Relaxed structures: MoTe2

A second layer was laid on a sheet of MoTe2, in different stackings. The atoms and the in-plane lattice relaxed, and the threefold axis kept the layers from sliding.

A sheet of MoTe2, two layers, turned 180°, Te over Te, relaxed in rev-vdW-DF2 (Quantum ESPRESSO):
6
Lattice="3.5445 0 0 -1.7722 3.0696 0 0 0 23.925" pbc="T T F"
Te 0 0 6.247
Mo 1.772 1.023 8.063
Te 0 0 9.881
Te 0 0 14.044
Mo 0 2.046 15.862
Te 0 0 17.678

A sheet of MoTe2, two layers, turned 180°, Te over a hollow, relaxed in rev-vdW-DF2 (Quantum ESPRESSO):
6
Lattice="3.5499 0 0 -1.7749 3.0743 0 0 0 23.225" pbc="T T F"
Te 0 0 6.179
Mo 1.775 1.025 7.994
Te 0 0 9.809
Te 0 2.05 13.416
Mo 1.775 1.025 15.231
Te 0 2.05 17.046
